Relaxed structures: TaMo3S8

The amount of N in TaMo3S8 was varied, by putting it in place of one S atom (site 4 of 4) in cells of 36 and 12 atoms. In each cell the atoms and the lattice relaxed.

N substituting for S (site 4 of 4) in TaMo3S8 (P-6m2), 4.17% N, relaxed in r2SCAN+D3(BJ) (VASP):
{"group": "P31m", "cell": {"a": 5.54, "c": 24.605}, "sites": [["Mo", "1a", 0, 0, 0.249], ["Mo", "1a", 0, 0, 0.7506], ["Mo", "2b", "1/3", "2/3", 0.2491], ["Mo", "2b", "1/3", "2/3", 0.7508], ["Mo", "3c", 0, 0.6667, 0.9998], ["N", "1a", 0, 0, 0.4587], ["S", "1a", 0, 0, 0.0625], ["S", "1a", 0, 0, 0.5681], ["S", "1a", 0, 0, 0.9371], ["S", "2b", "1/3", "2/3", 0.0625], ["S", "2b", "1/3", "2/3", 0.4324], ["S", "2b", "1/3", "2/3", 0.5609], ["S", "2b", "1/3", "2/3", 0.9371], ["S", "3c", 0, 0.6662, 0.688], ["S", "3c", 0, 0.6665, 0.1864], ["S", "3c", 0, 0.6669, 0.8134], ["S", "3c", 0, 0.6673, 0.3119], ["Ta", "3c", 0, 0.6773, 0.4966]]}

N substituting for S (site 4 of 4) in TaMo3S8 (P-6m2), 4.17% N, relaxed in rev-vdW-DF2 (VASP):
{"group": "P31m", "cell": {"a": 5.537, "c": 24.603}, "sites": [["Mo", "1a", 0, 0, 0.249], ["Mo", "1a", 0, 0, 0.7506], ["Mo", "2b", "1/3", "2/3", 0.2491], ["Mo", "2b", "1/3", "2/3", 0.7508], ["Mo", "3c", 0, 0.6667, 0.9997], ["N", "1a", 0, 0, 0.4583], ["S", "1a", 0, 0, 0.0631], ["S", "1a", 0, 0, 0.5687], ["S", "1a", 0, 0, 0.9364], ["S", "2b", "1/3", "2/3", 0.0631], ["S", "2b", "1/3", "2/3", 0.4318], ["S", "2b", "1/3", "2/3", 0.5619], ["S", "2b", "1/3", "2/3", 0.9364], ["S", "3c", 0, 0.6662, 0.6873], ["S", "3c", 0, 0.6665, 0.1857], ["S", "3c", 0, 0.6669, 0.814], ["S", "3c", 0, 0.6672, 0.3124], ["Ta", "3c", 0, 0.6766, 0.4968]]}

N substituting for S (site 4 of 4) in TaMo3S8 (P-6m2), 12.5% N, relaxed in r2SCAN+D3(BJ) (VASP):
12
Lattice="1.5873 -2.7492 0 1.5873 2.7492 0 0 0 23.9816" pbc="T T T"
S 1.587 -0.916 1.494
S 1.587 0.916 4.538
Mo 1.587 -0.916 6.088
S 1.587 0.916 7.641
S 1.587 -0.916 10.717
Ta 1.587 0.916 12.452
N 1.587 -0.916 13.343
S 1.587 0.916 16.219
Mo 1.587 -0.916 17.77
S 1.587 0.916 19.322
S 1.587 -0.916 22.373
Mo 1.587 0.916 23.924

N substituting for S (site 4 of 4) in TaMo3S8 (P-6m2), 12.5% N, relaxed in rev-vdW-DF2 (VASP):
12
Lattice="1.5877 -2.75 0 1.5877 2.75 0 0 0 23.9673" pbc="T T T"
S 1.588 -0.917 1.51
S 1.588 0.917 4.524
Mo 1.588 -0.917 6.088
S 1.588 0.917 7.655
S 1.588 -0.917 10.692
Ta 1.588 0.917 12.44
N 1.588 -0.917 13.341
S 1.588 0.917 16.195
Mo 1.588 -0.917 17.759
S 1.588 0.917 19.325
S 1.588 -0.917 22.347
Mo 1.588 0.917 23.912
